Relaxed structures: AgIn5Te8

In AgIn5Te8, every Te atom was replaced by S or Se. Each began in the structure of AgIn5Te8, and the atoms and the lattice relaxed within its symmetry.

AgIn5Te8 (P-42m), relaxed in r2SCAN:
{"group": "P-42m", "cell": {"a": 6.282, "c": 12.775}, "sites": [["Ag", "1a", 0, 0, 0], ["In", "1b", 0.5, 0.5, 0.5], ["In", "4m", 0, 0.5, 0.245], ["Te", "4n", 0.2265, 0.2265, 0.3868], ["Te", "4n", 0.269, 0.269, 0.8852]]}

AgIn5Te8 (P-42m), relaxed in PBEsol:
{"group": "P-42m", "cell": {"a": 6.194, "c": 12.462}, "sites": [["Ag", "1a", 0, 0, 0], ["In", "1b", 0.5, 0.5, 0.5], ["In", "4m", 0, 0.5, 0.2429], ["Te", "4n", 0.2194, 0.2194, 0.3888], ["Te", "4n", 0.2749, 0.2749, 0.8923]]}

AgIn5S8 (P-42m), relaxed in PBEsol:
{"group": "P-42m", "cell": {"a": 5.552, "c": 11.287}, "sites": [["Ag", "1a", 0, 0, 0], ["In", "1b", 0.5, 0.5, 0.5], ["In", "4m", 0, 0.5, 0.2457], ["S", "4n", 0.229, 0.229, 0.3869], ["S", "4n", 0.2701, 0.2701, 0.8808]]}
